Orthorhombic Os4CdB4Pb from first principles

This crystal was modelled from Fe4CdB4Pb (Cmmm; itself made from Mn2AlB2 by substitution) by replacing Fe by Os.

How was it computed?
We optimised the atoms and lattice with plane-wave PBE in VASP, keeping the symmetry. For comparison we relaxed it with the machine-learned potential PET-OMat-S.

Computing times, on virtual CPUs of a shared server
Method | k-points | One run
PBE (VASP) | 12×6×12 | 2.1 min on 6 CPUs
r2SCAN (VASP) | 12×6×12 | 4.2 min on 8 CPUs
PET-OMat-S | n/a | under 1 s on 1 CPU
One run is the wall time to compute the 10-atom cell from scratch, at fixed geometry with those k-points, plus any analysis of its bands, orbitals and charges, which differs between methods.

A machine-learned potential finds that this structure, once disturbed, distorts and gains at least 86 meV per atom. The density of states is a broadened average over interpolated bands, and can be 20% or more from the value at the Fermi level itself.

Where are the atoms?
{"space_group": "Cmmm (No. 65)", "abc_angstrom": [2.991, 14.873, 5.83], "angles": [90, 90, 90], "sites": [["B", "4i", 0, 0.2115, 0], ["B", "4j", 0, 0.2127, 0.5], ["Os", "8n", 0, 0.3396, 0.249], ["Cd", "2a", 0, 0, 0], ["Pb", "2d", 0, 0, 0.5]]}

What does the calculation predict?
Formation energy (eV/atom): PBE gives 0.296, PET-OMat-S gives 0.294
Volume per atom (Å³): PBE gives 12.97, PET-OMat-S gives 12.98
Density of states at E_F (states/eV per atom): PBE gives 0.53

It has no band gap in PBE, and the states at the Fermi level are mainly Os d.

What is known of its stability?
At 0 K, PET-OMat-S finds it unstable, with imaginary vibration at the zone centre (down to 70i cm⁻¹). In PBE it is unstable against its elements.